Relaxed structures: Ge8SSe3Te4

One point defect at a time was put into Ge8SSe3Te4: S-on-Ge antisite (site 4 of 8); Ge vacancy (site 5 of 8); Te vacancy (site 1 of 4). The perfect cell has 32 atoms. Its lattice was held, and the atoms relaxed.

A neutral S-on-Ge antisite (site 4 of 8) in Ge8SSe3Te4 (Pm), 32-atom cell, relaxed in r2SCAN+rVV10:
32
Lattice="0 -8.1022 0 8.3827 0 -0.1333 -0.1995 -4.0511 11.7622" pbc="T T T"
Ge 1.317 -2.026 1.119
Ge 1.203 -6.077 1.352
Ge 5.613 -6.077 1.44
Te 3.162 -8.078 1.475
Te 3.162 -4.075 1.475
Ge 5.626 -2.026 1.47
S 7.137 -8.127 1.646
S 7.137 -4.026 1.646
Ge 7.316 -8.062 4.026
Ge 7.316 -4.091 4.026
Te 0.887 -6.077 4.098
Ge 3.155 -8.129 4.262
Ge 3.155 -4.024 4.262
Te 0.808 -2.026 4.425
Se 4.87 -2.026 4.543
Se 4.863 -6.077 4.559
Ge 4.637 -10.128 7.074
Ge 4.664 -6.077 7.077
S 0.058 -6.077 7.241
Ge 0.84 -10.128 7.307
Se 2.977 -8.146 7.347
Se 2.977 -4.007 7.347
Te 7.077 -8.103 7.502
Te 7.077 -4.051 7.502
Ge 2.924 -8.141 9.999
Ge 2.924 -4.012 9.999
Se 1.285 -10.128 10.099
Ge 7.332 -8.095 10.269
Se 1.269 -6.077 10.313
Ge 7.332 -4.058 10.269
Te 5.413 -10.128 10.434
Te 5.422 -6.077 10.459

A neutral S-on-Ge antisite (site 4 of 8) in Ge8SSe3Te4 (Pm), 32-atom cell, relaxed in rVV10:
32
Lattice="0 -8.2989 0 8.5345 0 -0.0853 -0.1308 -4.1495 12.0722" pbc="T T T"
Ge 1.324 -2.075 1.235
Ge 1.231 -6.224 1.436
Ge 5.754 -6.224 1.464
Ge 5.767 -2.075 1.508
Te 3.241 -8.276 1.55
Te 3.241 -4.172 1.55
S 7.346 -8.328 1.671
S 7.346 -4.12 1.671
Ge 7.45 -8.27 4.131
Ge 7.45 -4.178 4.131
Te 0.902 -6.224 4.246
Ge 3.254 -8.322 4.393
Ge 3.254 -4.126 4.393
Te 0.846 -2.075 4.58
Se 5.022 -6.224 4.694
Se 5.011 -2.075 4.678
Ge 4.776 -10.374 7.285
Ge 4.803 -6.224 7.278
Ge 0.914 -10.374 7.505
S 0.207 -6.224 7.486
Se 3.08 -8.345 7.583
Se 3.08 -4.103 7.583
Te 7.306 -8.265 7.723
Te 7.306 -4.183 7.723
Ge 2.981 -8.34 10.307
Ge 2.981 -4.108 10.307
Se 1.289 -10.374 10.419
Ge 7.493 -8.279 10.568
Ge 7.493 -4.17 10.568
Te 5.526 -10.374 10.709
Se 1.262 -6.224 10.674
Te 5.522 -6.224 10.742

A neutral Ge vacancy (site 5 of 8) in Ge8SSe3Te4 (Pm), 32-atom cell, relaxed in r2SCAN+rVV10:
31
Lattice="0 -8.1022 0 8.3827 0 -0.1333 -0.1995 -4.0511 11.7622" pbc="T T T"
Ge 1.312 -6.077 1.218
Ge 1.243 -2.026 1.223
Ge 5.847 -2.026 1.42
S 7.46 -8.331 1.504
Te 3.197 -8.073 1.538
Te 3.197 -4.081 1.538
S 7.46 -3.822 1.504
Ge 7.227 -8.137 3.821
Ge 7.227 -4.017 3.821
Ge 3.133 -8.122 4.285
Ge 3.133 -4.032 4.285
Te 0.683 -6.077 4.401
Te 0.727 -2.026 4.51
Se 4.792 -6.077 4.586
Se 4.804 -2.026 4.577
Ge 4.686 -6.077 7.138
Ge 0.618 -6.077 7.221
Ge 0.659 -10.128 7.278
Ge 4.701 -10.128 7.293
Te 7.11 -8.112 7.333
Te 7.11 -4.041 7.333
Se 2.963 -8.103 7.473
Se 2.963 -4.05 7.473
Ge 7.163 -8.167 10.109
Ge 2.905 -8.106 10.068
Ge 2.905 -4.048 10.068
Ge 7.163 -3.986 10.109
Se 1.178 -10.128 10.346
Te 5.235 -10.128 10.43
Se 1.151 -6.077 10.362
Te 5.325 -6.077 10.401

A neutral Ge vacancy (site 5 of 8) in Ge8SSe3Te4 (Pm), 32-atom cell, relaxed in rVV10:
31
Lattice="0 -8.2989 0 8.5345 0 -0.0853 -0.1308 -4.1495 12.0722" pbc="T T T"
Ge 1.305 -6.224 1.265
Ge 1.259 -2.075 1.261
Ge 5.924 -2.075 1.498
S 7.595 -8.537 1.613
Te 3.26 -8.257 1.583
Te 3.26 -4.191 1.583
S 7.595 -3.911 1.613
Ge 7.377 -8.337 3.985
Ge 7.377 -4.111 3.985
Ge 3.244 -8.301 4.387
Ge 3.244 -4.147 4.387
Te 0.742 -6.224 4.539
Se 4.98 -6.224 4.688
Te 0.789 -2.075 4.653
Se 4.973 -2.075 4.695
Ge 4.846 -6.224 7.311
Ge 0.706 -6.224 7.418
Ge 0.739 -10.374 7.473
Ge 4.836 -10.374 7.477
Te 7.303 -8.304 7.608
Te 7.303 -4.145 7.608
Se 3.06 -8.299 7.675
Se 3.06 -4.149 7.675
Ge 2.993 -8.305 10.33
Ge 2.993 -4.143 10.33
Ge 7.346 -8.36 10.443
Ge 7.346 -4.089 10.443
Se 1.215 -10.374 10.645
Se 1.194 -6.224 10.648
Te 5.457 -6.224 10.722
Te 5.375 -10.374 10.784

A neutral Te vacancy (site 1 of 4) in Ge8SSe3Te4 (Pm), 32-atom cell, relaxed in r2SCAN+rVV10:
31
Lattice="0 -8.1022 0 8.3827 0 -0.1333 -0.1995 -4.0511 11.7622" pbc="T T T"
Ge 1.406 -6.689 1.117
Ge 1.406 -1.413 1.117
S 7.832 -8.102 1.212
Ge 5.463 -5.87 1.37
Te 3.335 -4.051 1.444
Ge 5.463 -2.233 1.37
S 7.059 -4.051 1.582
Ge 7.38 -8.102 3.66
Ge 7.194 -4.051 4.088
Te 0.774 -6.067 4.394
Te 0.774 -2.035 4.394
Ge 3.258 -8.102 4.573
Se 4.947 -6.044 4.556
Ge 3.235 -4.051 4.63
Se 4.947 -2.058 4.556
Ge 4.756 -10.183 7.123
Se 3.017 -8.102 7.126
Ge 4.756 -6.021 7.123
Ge 0.685 -10.106 7.189
Ge 0.685 -6.098 7.189
Te 7.135 -8.102 7.283
Se 3.047 -4.051 7.296
Te 7.127 -4.051 7.324
Ge 7.121 -8.102 10.063
Ge 7.095 -4.051 10.124
Te 5.222 -10.097 10.326
Te 5.222 -6.107 10.326
Se 1.029 -10.159 10.416
Ge 2.765 -8.102 10.441
Se 1.029 -6.045 10.416
Ge 2.622 -4.051 10.705

A neutral Te vacancy (site 1 of 4) in Ge8SSe3Te4 (Pm), 32-atom cell, relaxed in rVV10:
31
Lattice="0 -8.2989 0 8.5345 0 -0.0853 -0.1308 -4.1495 12.0722" pbc="T T T"
Ge 1.284 -6.812 1.175
Ge 1.284 -1.487 1.175
S 7.825 -8.299 1.365
Ge 5.544 -5.982 1.432
Ge 5.544 -2.317 1.432
Te 3.32 -4.149 1.499
S 7.211 -4.149 1.629
Ge 7.556 -8.299 3.934
Ge 7.398 -4.149 4.202
Te 0.888 -6.207 4.504
Te 0.888 -2.092 4.504
Se 5.138 -6.219 4.648
Se 5.138 -2.08 4.648
Ge 3.381 -4.149 4.731
Ge 3.381 -8.299 4.764
Ge 4.939 -10.426 7.324
Ge 4.939 -6.172 7.324
Ge 0.816 -10.362 7.389
Se 3.162 -8.299 7.402
Ge 0.816 -6.236 7.389
Te 7.379 -8.299 7.528
Se 3.182 -4.149 7.481
Te 7.365 -4.149 7.566
Ge 7.29 -8.299 10.386
Ge 7.255 -4.149 10.435
Te 5.327 -10.346 10.614
Te 5.327 -6.252 10.614
Se 1.065 -10.411 10.681
Ge 2.839 -8.299 10.714
Se 1.065 -6.187 10.681
Ge 2.695 -4.149 11.029
